Relaxed structures: Na2CaSnSTe3

Biaxial strain was applied to Na2CaSnSTe3 in the (100) plane. Positive strain is tensile. Indices refer to the conventional cell of the ordered crystal (Cm). The atoms and the rest of the lattice relaxed, so that the only stress is the imposed one.

Na2CaSnSTe3 (Cm), relaxed in r2SCAN:
{"group": "Cm", "cell": {"a": 9.177, "b": 9.556, "c": 8.02, "beta": 121.92}, "sites": [["Ca", "2a", 0.0323, 0.5, 0.5394], ["Na", "4b", 0.0113, 0.2191, 0.9931], ["S", "2a", 0.3819, 0.5, 0.7351], ["Sn", "2a", 0.0015, 0, 0.527], ["Te", "2a", 0.3539, 0, 0.7854], ["Te", "4b", 0.3965, 0.2687, 0.2878]]}

Na2CaSnSTe3 (Cm), +1% biaxial strain in the (100) plane, relaxed in r2SCAN (doubtful: two programs disagree under PBEsol):
{"group": "Cm", "cell": {"a": 9.15, "b": 9.652, "c": 8.1, "beta": 122.56}, "sites": [["Ca", "2a", 0.0305, 0.5, 0.5353], ["Na", "4b", 0.0073, 0.2189, 0.9924], ["S", "2a", 0.3839, 0.5, 0.7348], ["Sn", "2a", 0.0027, 0, 0.5282], ["Te", "2a", 0.3591, 0, 0.7859], ["Te", "4b", 0.3972, 0.2704, 0.2899]]}

Na2CaSnSTe3 (Cm), +1% biaxial strain in the (100) plane, relaxed in PBEsol (doubtful: two programs disagree under PBEsol):
{"group": "Cm", "cell": {"a": 9.026, "b": 9.591, "c": 7.952, "beta": 121.82}, "sites": [["Ca", "2a", 0.0213, 0.5, 0.5383], ["Na", "4b", 0.0161, 0.2163, 0.9882], ["S", "2a", 0.3717, 0.5, 0.731], ["Sn", "2a", 0.498, 0.5, 0.5261], ["Te", "2a", 0.3537, 0, 0.7986], ["Te", "4b", 0.4042, 0.2686, 0.2892]]}

Na2CaSnSTe3 (Cm), +2% biaxial strain in the (100) plane, relaxed in r2SCAN (doubtful: two programs disagree under PBEsol):
{"group": "Cm", "cell": {"a": 9.119, "b": 9.747, "c": 8.18, "beta": 123.19}, "sites": [["Ca", "2a", 0.0284, 0.5, 0.5313], ["Na", "4b", 0.0034, 0.2189, 0.9914], ["S", "2a", 0.3856, 0.5, 0.7345], ["Sn", "2a", 0.0037, 0, 0.5292], ["Te", "2a", 0.3643, 0, 0.7868], ["Te", "4b", 0.3982, 0.2719, 0.2921]]}

Na2CaSnSTe3 (Cm), +2% biaxial strain in the (100) plane, relaxed in PBEsol (doubtful: two programs disagree under PBEsol):
{"group": "Cm", "cell": {"a": 9.011, "b": 9.686, "c": 8.031, "beta": 122.6}, "sites": [["Ca", "2a", 0.0211, 0.5, 0.5336], ["Na", "4b", 0.0104, 0.2167, 0.9882], ["S", "2a", 0.3754, 0.5, 0.7315], ["Sn", "2a", 0.0003, 0, 0.5276], ["Te", "2a", 0.3605, 0, 0.797], ["Te", "4b", 0.4035, 0.2702, 0.2913]]}

Na2CaSnSTe3 (Cm), +3% biaxial strain in the (100) plane, relaxed in r2SCAN (doubtful: two programs disagree under PBEsol):
{"group": "Cm", "cell": {"a": 9.084, "b": 9.843, "c": 8.205, "beta": 123.19}, "sites": [["Ca", "2a", 0.0018, 0, 0.5276], ["Na", "4b", 0.4903, 0.2812, 0.9901], ["S", "2a", 0.3472, 0.5, 0.7341], ["Sn", "2a", 0.0256, 0.5, 0.5301], ["Te", "2a", 0.4187, 0, 0.7879], ["Te", "4b", 0.3949, 0.2267, 0.2944]]}

Na2CaSnSTe3 (Cm), +3% biaxial strain in the (100) plane, relaxed in PBEsol (doubtful: two programs disagree under PBEsol):
{"group": "Cm", "cell": {"a": 8.985, "b": 9.781, "c": 8.11, "beta": 123.31}, "sites": [["Ca", "2a", 0.0208, 0.5, 0.5289], ["Na", "4b", 0.0046, 0.2172, 0.9877], ["S", "2a", 0.3793, 0.5, 0.7323], ["Sn", "2a", 0.0025, 0, 0.5291], ["Te", "2a", 0.3675, 0, 0.7959], ["Te", "4b", 0.403, 0.2719, 0.2935]]}

Na2CaSnSTe3 (Cm), +3% biaxial strain in the (100) plane, other dimensions held, relaxed in r2SCAN (doubtful: two programs disagree under PBEsol):
{"group": "Cm", "cell": {"a": 9.252, "b": 9.843, "c": 8.26, "beta": 122.65}, "sites": [["Ca", "2a", 0.033, 0.5, 0.5316], ["Na", "4b", 0.0035, 0.2205, 0.9927], ["S", "2a", 0.3866, 0.5, 0.7338], ["Sn", "2a", 0.0039, 0, 0.5292], ["Te", "2a", 0.3593, 0, 0.778], ["Te", "4b", 0.3977, 0.2724, 0.2954]]}

Na2CaSnSTe3 (Cm), +3% biaxial strain in the (100) plane, other dimensions held, relaxed in PBEsol (doubtful: two programs disagree under PBEsol):
{"group": "Cm", "cell": {"a": 9.102, "b": 9.781, "c": 8.109, "beta": 121.68}, "sites": [["Ca", "2a", 0.0309, 0.5, 0.531], ["Na", "4b", 0.0066, 0.2197, 0.9904], ["S", "2a", 0.3817, 0.5, 0.735], ["Sn", "2a", 0.0033, 0, 0.5285], ["Te", "2a", 0.3583, 0, 0.7826], ["Te", "4b", 0.3989, 0.2712, 0.2953]]}
